Crystal record: Cs3MoO3H3 (R3)

This crystal was derived from Cs3MoO3F3 (R3) by replacing F by H.

Structure relaxed by HSE06 in the program VASP. Also run on that structure: TM (VASP). Relaxed separately: r2SCAN (VASP) and the machine-learned potential PET-MAD-S 1.6+D3(BJ).

Computing times, on virtual CPUs of a shared Intel Xeon server
Method | k-points | One run
HSE06 (VASP) | 3×3×3 | 5 min on 12 CPUs
r2SCAN (VASP) | 5×5×5 | 6.2 min on 2 CPUs
TM (VASP) | 5×5×5 | 9.5 min on 1 CPU
HSEsol (VASP) | 3×3×3 | 2.9 min on 8 CPUs
PET-MAD-S 1.6+D3(BJ) | n/a | under 1 s on 1 CPU
One run is the wall time to compute the 10-atom cell from scratch, at fixed geometry with those k-points, plus any analysis of its bands, orbitals and charges, which differs between methods. Semilocal runs correct the energies, forces and stresses of HSE06 (VASP) for a coarse k-mesh, and a single run's time leaves them out.

TM is Tao and Mo's meta-GGA, which comes from an expansion of the density matrix. TM typically makes a semiconductor's gap 1.0 eV too narrow. The HSE06 k-mesh is coarse, which can put its gap about 0.05 eV off.

Property | HSE06 | r2SCAN | PET-MAD-S 1.6+D3(BJ) | TM
Band gap (eV) | 4.11 | 3.29 | n/a | 3.01
Formation energy (eV/atom) | −1.158 | −1.293 | n/a | n/a
Volume per atom (Å³) | 20.74 | 20.49 | 19.92 | n/a
Harmonic-mean electron mass (m_e) | 1.010 | 1.171 | n/a | n/a

In HSE06 the conduction edge is mainly Mo d.

At 0 K, PET-MAD-S 1.6+D3(BJ) finds it unstable against strain.

Trigonal, R3 (No. 146, hexagonal axes), with a = 6.651 Å, c = 16.236 Å
O 9b (0.3803, 0.1542, 0.1294)
H 9b (0.5918, 0.1249, 0.0029)
Mo 3a (0, 0, 0.7552)
Cs 3a (0, 0, 0.0036), 3a (0, 0, 0.2472), 3a (0, 0, 0.4991)

Mo has 3 H at 1.85 and 3 O at 1.79 Å.